Relaxed structures from a DFT study of Hf on Al's site in AlF3 (R-3c)

They can include metastable forms and reference structures, such as a clean host or a free molecule. Learned potentials proposed many of the starting structures, and made any amorphous part.

A periodic cell (15 Al, 48 F and 1 Hf atoms, charge +1), relaxed in r2SCAN:
64
Lattice="-4.884 -8.4593 0 -9.768 0 0 -4.884 -2.8198 -8.323" pbc="T T T"
Hf -14.647 -2.82 -8.314
F -14.261 -9.89 -7.28
F -11.158 -8.164 -7.335
F -16.081 -8.094 -7.28
F -13.616 -7.418 -7.281
F -6.895 -5.591 -7.337
F -11.249 -3.188 -7.331
F -9.182 -9.784 -7.196
F -8.753 -7.336 -7.247
F -11.744 -5.687 -7.242
F -13.641 -4.087 -7.197
F -8.815 -3.919 -7.242
F -6.487 -3.073 -7.196
Al -14.653 -8.467 -6.248
Al -9.77 -8.382 -6.189
Al -12.132 -4.279 -6.186
Al -7.404 -4.288 -6.185
F -5.881 -4.579 -5.256
F -12.638 -2.815 -5.254
F -15.688 -9.511 -5.212
F -10.783 -9.547 -5.246
F -13.23 -8.845 -5.213
F -15.037 -7.049 -5.212
F -10.299 -7.015 -5.203
F -8.322 -5.428 -5.201
F -10.684 -4.507 -5.201
F -8.365 -8.737 -5.125
F -13.146 -5.319 -5.126
F -7.792 -2.89 -5.123
Al -9.769 -5.651 -4.172
Al -14.652 -5.647 -4.17
Al -12.212 -1.418 -4.171
Al -7.326 -1.419 -4.169
F -11.747 -8.408 -3.211
F -6.39 -5.978 -3.212
F -11.172 -2.556 -3.213
F -6.899 -8.483 -3.084
F -8.855 -6.79 -3.139
F -13.658 -6.716 -3.082
F -11.215 -5.87 -3.14
F -9.239 -4.287 -3.141
F -4.498 -4.248 -3.124
F -6.308 -2.453 -3.122
F -3.847 -1.785 -3.123
F -8.755 -1.749 -3.089
Al -12.133 -7.007 -2.152
Al -7.408 -7.016 -2.155
Al -9.765 -2.923 -2.155
Al -4.884 -2.829 -2.089
F -13.051 -8.219 -1.139
F -10.722 -7.377 -1.096
F -5.897 -7.212 -1.144
F -7.792 -5.61 -1.097
F -10.786 -3.958 -1.092
F -5.921 -3.878 -1.057
F -3.454 -3.199 -1.058
F -10.352 -1.516 -1.143
F -5.276 -1.405 -1.058
F -8.286 -8.109 -1.008
F -12.64 -5.702 -1.003
F -8.38 -3.131 -1.005
Al -12.211 -4.238 -0.007
Al -7.326 -4.238 -0.008
Al -4.884 -0.008 -0.008

A periodic cell (15 Al, 48 F and 1 Hf atoms, charge -1), relaxed in r2SCAN:
64
Lattice="-4.884 -8.4593 0 -9.768 0 0 -4.884 -2.8198 -8.323" pbc="T T T"
Hf -5.347 -2.833 -8.047
F -11.707 -10.186 -7.471
F -14.257 -9.926 -7.286
F -16.066 -8.249 -7.321
F -13.623 -7.441 -7.297
F -8.746 -7.442 -7.303
F -11.783 -5.63 -7.301
F -8.775 -3.959 -7.329
F -11.203 -3.19 -7.295
F -11.116 -7.958 -7.245
F -6.89 -5.883 -7.188
F -13.643 -3.991 -7.192
F -9.195 -9.848 -7.072
Al -7.158 -4.237 -6.38
Al -14.636 -8.517 -6.26
Al -9.746 -8.409 -6.184
Al -12.189 -4.253 -6.23
F -15.652 -9.566 -5.201
F -13.21 -8.842 -5.213
F -15.037 -7.1 -5.225
F -10.188 -7.003 -5.202
F -13.151 -5.354 -5.16
F -8.32 -5.283 -5.223
F -10.765 -4.537 -5.185
F -7.713 -2.857 -5.195
F -12.641 -2.824 -5.218
F -10.735 -9.478 -5.134
F -8.315 -8.736 -5.126
F -5.828 -4.606 -5.123
Al -14.623 -5.692 -4.157
Al -9.739 -5.616 -4.189
Al -7.316 -1.466 -4.181
Al -12.203 -1.435 -4.173
F -8.783 -6.732 -3.159
F -6.367 -5.978 -3.214
F -11.195 -2.562 -3.183
F -11.785 -8.513 -3.135
F -6.92 -8.5 -3.147
F -13.638 -6.772 -3.132
F -11.191 -6.019 -3.127
F -9.309 -4.266 -3.105
F -4.422 -4.297 -3.073
F -6.286 -2.523 -3.132
F -8.753 -1.8 -3.13
F -3.853 -1.807 -3.127
Al -7.362 -7.036 -2.16
Al -12.218 -7.135 -2.066
Al -9.775 -2.869 -2.104
Al -4.862 -2.863 -2.083
F -5.845 -7.345 -1.351
F -8.345 -8.14 -1.114
F -10.746 -7.425 -1.059
F -12.637 -5.689 -1.064
F -7.737 -5.629 -1.079
F -10.767 -3.965 -1.062
F -5.899 -3.901 -1.057
F -10.331 -1.493 -1.14
F -5.3 -1.442 -1.073
F -13.171 -8.193 -1.038
F -8.359 -3.165 -1.022
F -3.431 -3.197 -1.03
Al -12.194 -4.318 -0.008
Al -7.317 -4.237 -0.004
Al -4.865 -0.046 -0.01

A periodic cell (15 Al, 48 F and 1 Hf atoms, charge -3), relaxed in r2SCAN:
64
Lattice="-4.884 -8.4593 0 -9.768 0 0 -4.884 -2.8198 -8.323" pbc="T T T"
Al -14.703 -11.26 -8.316
Hf -19.024 -10.906 -8.303
Al -7.369 -6.958 -8.318
F -8.705 -3.875 -7.356
F -17.437 -10.204 -7.332
F -14.265 -9.836 -7.266
F -16.113 -8.041 -7.301
F -13.76 -7.324 -7.315
F -8.796 -7.261 -7.327
F -11.853 -5.65 -7.256
F -6.374 -3.101 -7.266
F -11.421 -8.045 -7.213
F -6.903 -5.603 -7.229
F -10.947 -3.356 -7.068
F -13.795 -4.033 -6.934
Al -9.801 -8.714 -6.508
Al -14.72 -8.417 -6.259
Al -7.328 -4.148 -6.26
Al -12.227 -4.247 -6.2
F -10.158 -7.094 -5.259
F -15.181 -6.989 -5.254
F -15.689 -9.49 -5.189
F -8.355 -8.788 -5.195
F -13.299 -8.75 -5.208
F -8.387 -5.215 -5.186
F -5.938 -4.504 -5.155
F -7.817 -2.775 -5.193
F -10.845 -9.517 -5.125
F -13.207 -5.34 -5.109
F -10.853 -4.642 -5.114
F -12.606 -2.882 -5.071
Al -7.381 -9.838 -4.183
Al -9.85 -5.735 -4.162
Al -4.936 -5.605 -4.176
Al -12.258 -9.823 -4.147
F -13.743 -6.712 -3.255
F -6.403 -5.92 -3.162
F -8.83 -1.78 -3.197
F -11.873 -8.475 -3.094
F -6.948 -8.434 -3.129
F -8.776 -6.719 -3.129
F -11.245 -6.116 -3.113
F -9.482 -4.256 -3.093
F -4.523 -4.199 -3.097
F -6.381 -2.487 -3.089
F -11.257 -2.428 -3.104
F -3.934 -1.722 -3.136
Al -7.364 -7.02 -2.082
Al -9.811 -2.755 -2.069
Al -4.927 -2.783 -2.07
Al -12.453 -7.105 -1.928
F -12.574 -5.346 -1.212
F -5.962 -7.274 -1.111
F -7.819 -5.605 -1.058
F -8.372 -3.231 -1.117
F -5.277 -1.376 -1.059
F -10.19 -1.332 -1.108
F -8.371 -8.076 -1.038
F -10.772 -7.361 -1.003
F -5.92 -3.857 -1.009
F -10.781 -3.755 -0.965
F -3.466 -3.014 -1.045
F -7.714 -0.892 -0.628
Al -7.397 -4.194 0

A periodic cell (15 Al, 48 F and 1 Hf atoms, charge -2, atomic moments summing to 0.6 μB), relaxed in r2SCAN:
64
Lattice="-4.884 -8.4593 0 -9.768 0 0 -4.884 -2.8198 -8.323" pbc="T T T"
Al -12.114 -7.087 -8.32
F -14.216 -9.888 -7.28
F -16.051 -8.179 -7.265
F -11.167 -8.175 -7.264
F -8.731 -7.477 -7.322
F -13.588 -7.401 -7.301
F -13.491 -4.07 -7.262
F -8.809 -3.934 -7.277
F -11.161 -3.178 -7.292
F -9.302 -9.953 -7.222
F -6.962 -5.757 -7.188
F -11.641 -5.713 -7.236
F -6.811 -2.546 -7.172
Al -14.596 -8.476 -6.256
Al -9.705 -8.543 -6.26
Al -7.239 -4.12 -6.347
Al -12.123 -4.269 -6.235
F -13.143 -8.814 -5.253
F -15.599 -9.532 -5.197
F -8.272 -8.829 -5.192
F -15.007 -7.053 -5.231
F -10.093 -7.046 -5.238
F -13.123 -5.344 -5.167
F -8.283 -5.234 -5.208
F -10.717 -4.545 -5.195
F -5.809 -4.534 -5.227
F -12.573 -2.844 -5.209
F -10.706 -9.534 -5.136
F -7.721 -2.896 -5.066
Al -14.615 -5.631 -4.195
Al -9.7 -5.58 -4.165
Al -7.274 -1.438 -4.16
Al -12.144 -1.438 -4.144
F -11.731 -8.457 -3.157
F -6.894 -8.414 -3.183
F -8.723 -6.687 -3.187
F -6.32 -5.933 -3.214
F -8.698 -1.726 -3.194
F -13.633 -6.72 -3.139
F -11.165 -6.019 -3.149
F -9.345 -4.208 -3.073
F -4.409 -4.241 -3.144
F -11.16 -2.501 -3.146
F -6.247 -2.488 -3.087
F -3.829 -1.774 -3.124
Al -12.2 -7.085 -2.084
Al -7.328 -7.005 -2.139
Al -4.821 -2.849 -2.072
Al -9.697 -2.648 -1.902
F -5.894 -7.232 -1.17
F -13.144 -8.168 -1.078
F -8.466 -7.957 -1.14
F -12.606 -5.67 -1.061
F -7.725 -5.622 -1.066
F -3.427 -3.254 -1.056
F -8.095 -3.233 -1.106
F -10.786 -7.396 -1.021
F -10.729 -3.988 -1.002
F -5.766 -3.968 -1.022
F -5.252 -1.433 -1.048
F -2.026 -1.208 -0.829
Hf -10.1 -0.479 -0.162
Al -12.162 -4.271 -0.003
Al -4.853 -0.008 -0.014

A periodic cell (15 Al, 48 F and 1 Hf atoms, atomic moments summing to 0.8 μB), relaxed in r2SCAN:
64
Lattice="-4.884 -8.4593 0 -9.768 0 0 -4.884 -2.8198 -8.323" pbc="T T T"
F -14.253 -9.902 -7.269
F -11.142 -8.158 -7.342
F -16.081 -8.119 -7.287
F -13.616 -7.433 -7.284
F -8.752 -7.317 -7.254
F -6.905 -5.64 -7.297
F -11.256 -3.186 -7.333
F -8.999 -9.751 -7.161
F -11.761 -5.685 -7.246
F -8.855 -3.948 -7.235
F -6.55 -3.153 -7.184
F -13.689 -4.088 -7.043
Al -14.655 -8.473 -6.251
Al -9.738 -8.426 -6.219
Al -12.159 -4.274 -6.186
Al -7.406 -4.291 -6.187
F -10.783 -9.568 -5.266
F -15.681 -9.51 -5.211
F -13.23 -8.842 -5.214
F -15.038 -7.048 -5.226
F -10.258 -7.036 -5.207
F -8.324 -5.414 -5.185
F -5.886 -4.581 -5.231
F -10.695 -4.529 -5.217
F -12.625 -2.814 -5.224
F -8.36 -8.722 -5.091
F -13.123 -5.338 -5.084
F -7.812 -2.892 -5.102
Al -14.652 -5.648 -4.17
Al -9.768 -5.648 -4.169
Al -12.21 -1.419 -4.169
Al -7.327 -1.418 -4.169
F -6.413 -5.958 -3.255
F -11.725 -8.404 -3.236
F -11.213 -5.882 -3.153
F -11.178 -2.576 -3.246
F -6.912 -8.482 -3.114
F -8.842 -6.767 -3.121
F -13.651 -6.715 -3.107
F -9.279 -4.26 -3.13
F -4.499 -4.248 -3.112
F -6.306 -2.454 -3.124
F -3.856 -1.787 -3.126
F -8.755 -1.728 -3.072
Al -12.131 -7.005 -2.15
Al -7.378 -7.022 -2.154
Al -9.799 -2.87 -2.118
Al -4.882 -2.823 -2.087
F -5.848 -7.208 -1.296
F -12.987 -8.143 -1.153
F -10.539 -1.546 -1.176
F -10.682 -7.348 -1.103
F -7.774 -5.611 -1.093
F -10.785 -3.98 -1.085
F -5.921 -3.863 -1.054
F -3.456 -3.178 -1.051
F -5.284 -1.394 -1.07
F -8.28 -8.11 -1.005
F -12.632 -5.656 -1.041
F -8.395 -3.137 -0.997
Al -12.21 -4.238 -0.007
Al -7.326 -4.238 -0.008
Hf -9.767 -0.009 -0.006
Al -4.884 -0.008 -0.008

A periodic cell (15 Al, 48 F and 1 Hf atoms, charge +1), relaxed in HSE06:
64
Lattice="-4.884 -8.4593 0 -9.768 0 0 -4.884 -2.8198 -8.323" pbc="T T T"
F -14.276 -9.892 -7.281
F -11.149 -8.157 -7.337
F -16.075 -8.082 -7.279
F -13.609 -7.43 -7.282
F -6.907 -5.59 -7.338
F -11.251 -3.2 -7.339
F -9.188 -9.776 -7.191
F -8.743 -7.345 -7.24
F -11.752 -5.689 -7.24
F -13.635 -4.086 -7.194
F -8.811 -3.911 -7.24
F -6.48 -3.082 -7.195
Al -14.652 -8.468 -6.249
Al -9.772 -8.374 -6.183
Al -12.129 -4.281 -6.184
Al -7.404 -4.287 -6.184
F -10.794 -9.541 -5.257
F -5.883 -4.591 -5.259
F -12.627 -2.812 -5.259
F -15.695 -9.497 -5.211
F -13.238 -8.858 -5.214
F -15.02 -7.049 -5.213
F -10.29 -7.01 -5.2
F -8.327 -5.417 -5.199
F -10.688 -4.515 -5.2
F -8.372 -8.745 -5.121
F -13.149 -5.306 -5.12
F -7.781 -2.89 -5.121
Al -14.652 -5.648 -4.169
Al -9.768 -5.648 -4.169
Al -12.21 -1.419 -4.169
Al -7.326 -1.419 -4.169
F -11.757 -8.407 -3.216
F -6.388 -5.991 -3.219
F -11.165 -2.551 -3.217
F -6.911 -8.484 -3.079
F -8.849 -6.781 -3.138
F -13.654 -6.706 -3.079
F -11.21 -5.88 -3.139
F -9.247 -4.286 -3.139
F -4.516 -4.248 -3.125
F -6.3 -2.439 -3.124
F -8.743 -1.755 -3.081
F -3.842 -1.799 -3.127
Al -12.133 -7.009 -2.153
Al -7.408 -7.015 -2.154
Al -9.765 -2.922 -2.156
Al -4.885 -2.828 -2.089
F -13.057 -8.213 -1.142
F -10.725 -7.385 -1.098
F -5.901 -7.213 -1.146
F -7.784 -5.608 -1.098
F -10.794 -3.951 -1.097
F -5.927 -3.866 -1.055
F -3.462 -3.213 -1.059
F -10.349 -1.52 -1.147
F -5.261 -1.404 -1.058
F -8.286 -8.097 -0.999
F -12.63 -5.706 -1.001
F -8.387 -3.14 -1.002
Al -12.21 -4.238 -0.007
Al -7.326 -4.238 -0.007
Hf -9.769 -0.009 -0.007
Al -4.884 -0.009 -0.007

A periodic cell (15 Al, 48 F and 1 Hf atoms, net moment 1 μB), relaxed in HSE06:
64
Lattice="-4.884 -8.4593 0 -9.768 0 0 -4.884 -2.8198 -8.323" pbc="T T T"
F -14.266 -9.903 -7.268
F -11.138 -8.151 -7.343
F -16.077 -8.108 -7.285
F -13.609 -7.445 -7.284
F -8.746 -7.322 -7.25
F -6.912 -5.634 -7.304
F -11.26 -3.198 -7.344
F -9.038 -9.752 -7.162
F -11.77 -5.688 -7.245
F -8.852 -3.939 -7.233
F -6.54 -3.142 -7.185
F -13.681 -4.085 -7.061
Al -14.655 -8.474 -6.252
Al -9.74 -8.423 -6.217
Al -12.163 -4.275 -6.189
Al -7.4 -4.281 -6.193
F -10.794 -9.56 -5.273
F -15.69 -9.499 -5.215
F -13.238 -8.855 -5.214
F -15.02 -7.048 -5.228
F -10.251 -7.034 -5.207
F -8.327 -5.398 -5.187
F -5.884 -4.591 -5.239
F -10.702 -4.539 -5.219
F -12.613 -2.809 -5.233
F -8.367 -8.726 -5.086
F -13.126 -5.327 -5.078
F -7.804 -2.891 -5.099
Al -14.652 -5.648 -4.169
Al -9.768 -5.648 -4.169
Al -12.21 -1.418 -4.169
Al -7.326 -1.419 -4.169
F -6.412 -5.969 -3.26
F -11.17 -2.571 -3.252
F -11.732 -8.405 -3.239
F -11.209 -5.898 -3.151
F -6.923 -8.487 -3.105
F -8.833 -6.757 -3.118
F -13.652 -6.706 -3.1
F -9.285 -4.263 -3.131
F -4.516 -4.248 -3.111
F -6.298 -2.441 -3.124
F -3.847 -1.798 -3.123
F -8.743 -1.736 -3.065
Al -12.136 -7.014 -2.145
Al -7.372 -7.022 -2.147
Al -9.797 -2.874 -2.122
Al -4.881 -2.823 -2.086
F -5.855 -7.211 -1.276
F -12.997 -8.155 -1.153
F -10.499 -1.545 -1.177
F -10.685 -7.358 -1.105
F -7.768 -5.608 -1.093
F -10.79 -3.974 -1.087
F -5.928 -3.851 -1.054
F -3.46 -3.188 -1.053
F -5.271 -1.393 -1.069
F -8.278 -8.098 -0.994
F -12.624 -5.663 -1.034
F -8.399 -3.145 -0.995
Al -12.211 -4.238 -0.008
Al -7.326 -4.238 -0.008
Hf -9.771 -0.007 -0.011
Al -4.884 -0.009 -0.007

A periodic cell (15 Al, 48 F and 1 Hf atoms, charge -2, net moment 1 μB), relaxed in HSE06:
64
Lattice="-4.884 -8.4593 0 -9.768 0 0 -4.884 -2.8198 -8.323" pbc="T T T"
F -14.239 -9.89 -7.263
F -9.267 -9.857 -7.272
F -11.16 -8.149 -7.282
F -13.591 -7.405 -7.31
F -8.701 -7.381 -7.274
F -11.196 -3.195 -7.323
F -16.047 -8.13 -7.242
F -11.675 -5.705 -7.242
F -6.901 -5.677 -7.2
F -13.586 -4.125 -7.195
F -8.809 -3.892 -7.226
F -6.469 -2.983 -7.016
Al -14.594 -8.464 -6.251
Al -9.694 -8.515 -6.28
Al -12.167 -4.27 -6.24
Al -7.344 -4.227 -6.207
F -13.131 -8.814 -5.281
F -15.608 -9.502 -5.192
F -10.721 -9.54 -5.191
F -8.292 -8.82 -5.188
F -14.982 -7.057 -5.213
F -10.129 -7.053 -5.214
F -8.321 -5.311 -5.179
F -10.732 -4.557 -5.219
F -5.836 -4.596 -5.23
F -12.584 -2.824 -5.244
F -13.121 -5.339 -5.12
F -7.748 -2.894 -5.079
Al -14.62 -5.644 -4.171
Al -12.155 -1.431 -4.151
Al -7.258 -1.418 -4.178
Al -9.761 -5.593 -4.138
F -6.364 -5.931 -3.252
F -11.72 -8.422 -3.189
F -6.962 -8.404 -3.187
F -11.189 -2.527 -3.197
F -8.67 -1.735 -3.247
F -13.643 -6.707 -3.1
F -8.782 -6.684 -3.137
F -11.211 -5.977 -3.141
F -9.361 -4.211 -3.106
F -4.442 -4.239 -3.145
F -6.232 -2.459 -3.102
F -3.834 -1.783 -3.131
Al -12.186 -7.061 -2.085
Al -7.339 -6.998 -2.14
Al -4.819 -2.843 -2.074
Al -9.706 -2.61 -1.945
F -5.883 -7.163 -1.224
F -13.065 -8.173 -1.087
F -8.429 -7.942 -1.069
F -7.732 -5.614 -1.07
F -3.426 -3.257 -1.061
F -8.063 -3.239 -1.15
F -10.754 -7.389 -1.046
F -12.602 -5.679 -1.018
F -10.745 -4.003 -1.016
F -5.756 -3.949 -1.018
F -5.221 -1.426 -1.04
F -2.013 -1.223 -0.785
Hf -9.996 -0.474 -0.339
Al -7.239 -4.252 -0.017
Al -12.148 -4.242 -0.003
Al -4.862 -0.004 -0.007

A periodic cell (15 Al, 48 F and 1 Hf atoms, charge +1), relaxed in DD-RSH-CAM:
64
Lattice="-4.884 -8.4593 0 -9.768 0 0 -4.884 -2.8198 -8.323" pbc="T T T"
F -11.08 -8.068 -7.361
F -7.019 -5.575 -7.361
F -11.209 -3.304 -7.364
F -14.423 -9.891 -7.283
F -16.001 -7.957 -7.282
F -13.538 -7.557 -7.286
F -9.277 -9.778 -7.175
F -8.672 -7.433 -7.212
F -11.863 -5.708 -7.209
F -13.591 -4.008 -7.176
F -8.774 -3.806 -7.21
F -6.436 -3.158 -7.178
Al -14.652 -8.468 -6.249
Al -9.771 -8.372 -6.179
Al -12.127 -4.284 -6.18
Al -7.406 -4.286 -6.181
F -10.866 -9.452 -5.277
F -5.925 -4.698 -5.278
F -12.512 -2.794 -5.28
F -15.77 -9.369 -5.213
F -13.311 -8.986 -5.216
F -14.872 -7.047 -5.216
F -10.201 -7.011 -5.197
F -8.37 -5.34 -5.196
F -10.732 -4.591 -5.197
F -8.446 -8.837 -5.095
F -13.191 -5.196 -5.093
F -7.666 -2.909 -5.094
Al -14.652 -5.648 -4.169
Al -9.768 -5.648 -4.169
Al -12.21 -1.419 -4.169
Al -7.326 -1.419 -4.169
F -11.871 -8.388 -3.244
F -6.346 -6.1 -3.245
F -11.091 -2.46 -3.243
F -7.025 -8.502 -3.058
F -8.804 -6.705 -3.141
F -13.611 -6.598 -3.06
F -11.166 -5.956 -3.142
F -9.335 -4.285 -3.141
F -4.665 -4.249 -3.122
F -6.226 -2.31 -3.122
F -3.767 -1.927 -3.126
F -8.671 -1.845 -3.061
Al -12.13 -7.01 -2.158
Al -7.409 -7.013 -2.157
Al -9.766 -2.924 -2.158
Al -4.885 -2.828 -2.089
F -13.099 -8.137 -1.159
F -5.946 -7.286 -1.161
F -10.261 -1.52 -1.163
F -10.763 -7.491 -1.128
F -7.674 -5.588 -1.129
F -10.865 -3.865 -1.127
F -5.999 -3.739 -1.052
F -3.536 -3.339 -1.056
F -5.114 -1.405 -1.055
F -8.328 -7.992 -0.975
F -12.518 -5.722 -0.977
F -8.457 -3.228 -0.977
Al -12.21 -4.238 -0.008
Al -7.326 -4.238 -0.007
Hf -9.768 -0.007 -0.005
Al -4.884 -0.009 -0.007

A periodic cell (15 Al, 48 F and 1 Hf atoms, net moment 1 μB), relaxed in DD-RSH-CAM:
64
Lattice="-4.884 -8.4593 0 -9.768 0 0 -4.884 -2.8198 -8.323" pbc="T T T"
F -11.071 -8.061 -7.363
F -11.222 -3.303 -7.372
F -14.414 -9.903 -7.268
F -16.005 -7.98 -7.286
F -13.541 -7.567 -7.291
F -7.019 -5.605 -7.338
F -8.673 -7.406 -7.218
F -11.88 -5.708 -7.214
F -8.808 -3.835 -7.207
F -6.493 -3.2 -7.151
F -9.138 -9.753 -7.13
F -13.645 -4.016 -7.024
Al -14.653 -8.471 -6.251
Al -9.746 -8.414 -6.204
Al -12.161 -4.277 -6.182
Al -7.402 -4.283 -6.184
F -10.865 -9.465 -5.281
F -5.922 -4.694 -5.261
F -12.496 -2.789 -5.256
F -15.764 -9.366 -5.214
F -13.31 -8.977 -5.215
F -14.874 -7.042 -5.236
F -10.168 -7.03 -5.203
F -8.368 -5.331 -5.185
F -10.739 -4.611 -5.219
F -8.44 -8.815 -5.059
F -7.693 -2.912 -5.07
F -13.16 -5.218 -5.037
Al -14.653 -5.648 -4.169
Al -9.768 -5.648 -4.169
Al -12.21 -1.419 -4.169
Al -7.326 -1.418 -4.169
F -11.843 -8.384 -3.268
F -6.378 -6.077 -3.301
F -11.097 -2.483 -3.279
F -11.168 -5.965 -3.152
F -7.042 -8.507 -3.082
F -8.797 -6.686 -3.118
F -13.614 -6.602 -3.078
F -9.368 -4.267 -3.134
F -4.663 -4.254 -3.103
F -6.227 -2.319 -3.123
F -3.773 -1.931 -3.125
F -8.671 -1.832 -3.057
Al -12.135 -7.013 -2.154
Al -7.374 -7.02 -2.155
Al -9.791 -2.882 -2.134
Al -4.883 -2.826 -2.087
F -5.892 -7.279 -1.312
F -13.043 -8.096 -1.188
F -10.398 -1.543 -1.208
F -10.729 -7.462 -1.131
F -7.657 -5.588 -1.124
F -10.863 -3.89 -1.12
F -3.531 -3.316 -1.052
F -5.124 -1.393 -1.07
F -8.316 -7.994 -0.966
F -12.517 -5.691 -1
F -5.997 -3.729 -1.047
F -8.466 -3.235 -0.975
Al -12.21 -4.238 -0.008
Al -7.326 -4.238 -0.008
Hf -9.771 -0.007 -0.013
Al -4.884 -0.009 -0.007

A periodic cell (15 Al, 48 F and 1 Hf atoms, charge -2, net moment 1 μB), relaxed in DD-RSH-CAM:
64
Lattice="-4.884 -8.4593 0 -9.768 0 0 -4.884 -2.8198 -8.323" pbc="T T T"
F -14.383 -9.881 -7.278
F -9.377 -9.834 -7.274
F -11.106 -8.037 -7.281
F -13.539 -7.528 -7.322
F -8.652 -7.468 -7.282
F -11.127 -3.309 -7.341
F -15.992 -8.006 -7.234
F -11.838 -5.702 -7.245
F -7.035 -5.668 -7.217
F -8.736 -3.765 -7.192
F -13.547 -3.953 -7.14
F -6.322 -3.146 -6.944
Al -14.599 -8.466 -6.253
Al -9.702 -8.504 -6.274
Al -12.159 -4.263 -6.231
Al -7.343 -4.256 -6.188
F -13.197 -8.947 -5.293
F -10.787 -9.45 -5.2
F -15.667 -9.393 -5.191
F -8.348 -8.915 -5.194
F -14.829 -7.066 -5.208
F -10.029 -7.06 -5.205
F -8.371 -5.241 -5.172
F -10.774 -4.671 -5.236
F -5.894 -4.732 -5.229
F -12.435 -2.815 -5.242
F -13.174 -5.221 -5.097
F -7.618 -2.911 -5.068
Al -14.622 -5.65 -4.162
Al -12.152 -1.429 -4.155
Al -7.266 -1.429 -4.177
Al -9.761 -5.601 -4.135
F -6.332 -6.047 -3.286
F -11.862 -8.419 -3.212
F -7.088 -8.424 -3.188
F -11.161 -6.068 -3.152
F -11.126 -2.429 -3.201
F -8.621 -1.875 -3.249
F -3.78 -1.899 -3.157
F -13.593 -6.596 -3.079
F -8.741 -6.604 -3.124
F -9.471 -4.222 -3.122
F -4.594 -4.242 -3.126
F -6.182 -2.334 -3.076
Al -7.339 -7.016 -2.152
Al -12.174 -7.057 -2.093
Al -4.812 -2.831 -2.074
Al -9.709 -2.594 -1.938
F -5.882 -7.254 -1.319
F -8.187 -3.371 -1.156
F -13.112 -8.076 -1.1
F -10.787 -7.517 -1.083
F -7.572 -5.627 -1.078
F -3.462 -3.339 -1.077
F -8.449 -7.842 -1.04
F -12.466 -5.685 -1.006
F -10.796 -3.899 -1.029
F -5.827 -3.799 -0.996
F -5.067 -1.417 -1.038
F -2.036 -1.135 -0.763
Hf -9.981 -0.459 -0.322
Al -7.256 -4.252 -0.023
Al -12.147 -4.228 -0.006
Al -4.839 -0.005 -0.009

A periodic cell (15 Al, 48 F and 1 Hf atoms, charge -3), relaxed in DD-RSH-CAM:
64
Lattice="-4.884 -8.4593 0 -9.768 0 0 -4.884 -2.8198 -8.323" pbc="T T T"
Al -14.74 -11.252 -8.314
Al -12.279 -7.002 -8.312
Al -7.374 -6.979 -8.319
F -17.399 -10.191 -7.4
F -16.058 -7.942 -7.29
F -13.684 -7.481 -7.322
F -8.738 -7.425 -7.349
F -8.687 -3.738 -7.33
F -6.32 -3.257 -7.271
F -14.431 -9.853 -7.247
F -11.291 -7.904 -7.229
F -12.018 -5.651 -7.227
F -7.093 -5.622 -7.211
F -10.963 -3.448 -7.115
F -13.736 -3.915 -6.876
Al -9.804 -8.749 -6.506
Al -14.73 -8.425 -6.253
Al -7.345 -4.151 -6.26
Al -12.222 -4.244 -6.178
F -15.036 -6.983 -5.266
F -15.758 -9.36 -5.163
F -13.363 -8.86 -5.214
F -8.431 -8.92 -5.186
F -10.003 -7.056 -5.234
F -8.448 -5.082 -5.158
F -5.998 -4.617 -5.166
F -7.672 -2.758 -5.207
F -10.911 -9.364 -5.122
F -13.261 -5.21 -5.074
F -10.894 -4.737 -5.136
F -12.449 -2.862 -5.081
Al -12.259 -9.817 -4.153
Al -7.386 -9.84 -4.172
Al -9.843 -5.718 -4.155
Al -4.939 -5.602 -4.173
F -13.657 -6.585 -3.264
F -6.341 -6.052 -3.177
F -8.76 -1.912 -3.207
F -12.005 -8.469 -3.117
F -7.116 -8.437 -3.117
F -8.723 -6.571 -3.094
F -11.19 -6.202 -3.138
F -9.623 -4.249 -3.072
F -4.669 -4.209 -3.072
F -6.314 -2.371 -3.104
F -11.2 -2.325 -3.11
F -3.876 -1.853 -3.136
Al -7.367 -7.02 -2.069
Al -9.816 -2.757 -2.073
Al -4.942 -2.775 -2.067
Al -12.438 -7.08 -1.959
F -12.393 -5.37 -1.208
F -10.101 -1.329 -1.165
F -6.007 -7.406 -1.134
F -7.654 -5.588 -1.053
F -8.458 -3.322 -1.087
F -5.166 -1.357 -1.07
F -8.438 -7.947 -1.011
F -10.817 -7.452 -1.041
F -6.002 -3.711 -1.001
F -3.555 -3.15 -1.035
F -10.86 -3.609 -0.941
F -7.717 -0.946 -0.635
Hf -14.098 -8.121 -0.029

A periodic cell (16 Al and 48 F atoms), relaxed in DD-RSH-CAM:
64
Lattice="-4.884 -8.4593 0 -9.768 0 0 -4.884 -2.8198 -8.323" pbc="T T T"
F -14.407 -9.869 -7.289
F -9.496 -9.868 -7.291
F -16.026 -7.983 -7.266
F -11.14 -8.001 -7.279
F -13.583 -7.525 -7.309
F -8.701 -7.51 -7.298
F -11.953 -5.648 -7.278
F -7.064 -5.631 -7.303
F -13.582 -3.768 -7.276
F -8.698 -3.753 -7.266
F -11.144 -3.295 -7.311
F -6.256 -3.278 -7.294
Al -14.654 -8.46 -6.248
Al -9.772 -8.459 -6.246
Al -12.21 -4.231 -6.247
Al -7.329 -4.233 -6.246
F -15.727 -9.395 -5.189
F -10.842 -9.415 -5.199
F -13.284 -8.942 -5.232
F -8.402 -8.922 -5.217
F -14.901 -7.051 -5.207
F -10.047 -7.052 -5.204
F -13.279 -5.164 -5.181
F -8.398 -5.185 -5.197
F -10.837 -4.689 -5.22
F -5.956 -4.705 -5.228
F -12.473 -2.813 -5.217
F -7.592 -2.833 -5.19
Al -12.212 -9.87 -4.166
Al -7.329 -9.87 -4.168
Al -14.654 -5.641 -4.168
Al -9.771 -5.641 -4.167
F -6.261 -6.116 -3.151
F -7.067 -8.468 -3.117
F -11.948 -8.449 -3.141
F -13.586 -6.575 -3.104
F -8.704 -6.587 -3.111
F -11.143 -6.091 -3.133
F -9.492 -4.229 -3.133
F -4.641 -4.231 -3.126
F -11.14 -2.358 -3.119
F -6.258 -2.344 -3.103
F -8.699 -1.869 -3.137
F -3.814 -1.888 -3.146
Al -7.331 -7.051 -2.087
Al -12.212 -7.049 -2.088
Al -9.769 -2.823 -2.089
Al -4.887 -2.821 -2.086
F -10.842 -7.525 -1.068
F -5.956 -7.512 -1.061
F -7.59 -5.632 -1.056
F -8.398 -3.282 -1.056
F -3.515 -3.299 -1.069
F -13.285 -8.004 -1.04
F -8.4 -7.983 -1.022
F -12.478 -5.651 -1.031
F -10.841 -3.772 -1.037
F -5.958 -3.758 -1.026
F -10.042 -1.414 -1.041
F -5.134 -1.411 -1.045
Al -9.771 -8.46 -0.006
Al -4.887 -8.46 -0.005
Al -7.328 -4.231 -0.005
Al -2.445 -4.231 -0.005
